Relaxed structures: InGa2As3

Biaxial strain was applied to InGa2As3 in the (001) plane. Positive strain is tensile. The atoms and the rest of the lattice relaxed, so that the only stress is the imposed one.

InGa2As3 (I-4m2), -1.2% biaxial strain in the (001) plane, relaxed in PBEsol (VASP):
{"group": "I-4m2", "cell": {"a": 4.051, "c": 17.67}, "sites": [["As", "2c", 0, 0.5, 0.25], ["As", "4f", 0, 0.5, 0.5921], ["Ga", "4e", 0, 0, 0.3293], ["In", "2a", 0, 0, 0]]}

InGa2As3 (I-4m2), +1.2% biaxial strain in the (001) plane, relaxed in PBEsol (VASP):
{"group": "I-4m2", "cell": {"a": 4.149, "c": 17.267}, "sites": [["As", "2c", 0, 0.5, 0.25], ["As", "4f", 0, 0.5, 0.5921], ["Ga", "4e", 0, 0, 0.3293], ["In", "2a", 0, 0, 0]]}

InGa2As3 (I-4m2), +2.4% biaxial strain in the (001) plane, relaxed in PBEsol (VASP):
{"group": "I-4m2", "cell": {"a": 4.198, "c": 17.053}, "sites": [["As", "2c", 0, 0.5, 0.25], ["As", "4f", 0, 0.5, 0.5921], ["Ga", "4e", 0, 0, 0.3293], ["In", "2a", 0, 0, 0]]}

InGa2As3 (I-4m2), +2.4% biaxial strain in the (001) plane, other dimensions held, relaxed in PBEsol (VASP):
{"group": "I-4m2", "cell": {"a": 4.198, "c": 17.485}, "sites": [["As", "2c", 0, 0.5, 0.25], ["As", "4f", 0, 0.5, 0.5919], ["Ga", "4e", 0, 0, 0.3294], ["In", "2a", 0, 0, 0]]}
